Relaxed structures: Ga2Al3Sb5

Films of Ga2Al3Sb5 with (100) faces were cut to different thicknesses. Each has the bulk's composition, and bare surfaces. Indices refer to the conventional cell of the ordered crystal (C2). On the cubic axes of the simpler crystal in which Al and Ga aren't told apart, (100) is of the type {310}. The in-plane lattice was held at the bulk's, and all atoms relaxed.

The (100) surface of Ga2Al3Sb5 (C2), 4.8 Å film, relaxed in PBEsol:
10
Lattice="6.1357 0 0 0 9.7044 0 0 0 16.8835" pbc="T T F"
Sb 4.358 4.222 6.411
Al 0.53 9.136 7.21
Sb 0.314 6.381 7.318
Ga 5.052 1.796 7.569
Sb 3.025 0.001 8.442
Al 2.544 4.853 8.442
Ga 5.052 7.909 9.315
Sb 0.314 3.325 9.565
Al 0.53 0.57 9.674
Sb 4.358 5.484 10.472

The (100) surface of Ga2Al3Sb5 (C2), 14.5 Å film, relaxed in PBEsol:
30
Lattice="6.1357 0 0 0 9.7044 0 0 0 26.5809" pbc="T T F"
Sb 4.035 4.468 6.611
Sb 6.079 6.474 7.265
Ga 4.648 2.316 8.016
Al 0.407 9.458 7.99
Sb 3.438 9.616 8.146
Al 1.953 4.966 8.318
Ga 4.944 7.649 9.421
Sb 0.649 2.889 9.472
Al 2.119 0.828 10.328
Sb 3.348 5.821 10.444
Al 5.035 3.902 11.27
Sb 0.427 8.69 11.32
Sb 3.534 1.926 12.289
Ga 1.926 6.791 12.423
Al 5.068 0.001 13.29
Sb 0.354 4.853 13.29
Ga 1.926 2.915 14.158
Sb 3.534 7.78 14.292
Sb 0.427 1.016 15.26
Al 5.035 5.805 15.31
Sb 3.348 3.886 16.137
Al 2.119 8.878 16.253
Sb 0.649 6.817 17.109
Ga 4.944 2.058 17.16
Al 1.953 4.74 18.262
Sb 3.438 0.09 18.435
Al 0.407 0.248 18.59
Ga 4.648 7.39 18.564
Sb 6.079 3.233 19.315
Sb 4.035 5.238 19.969
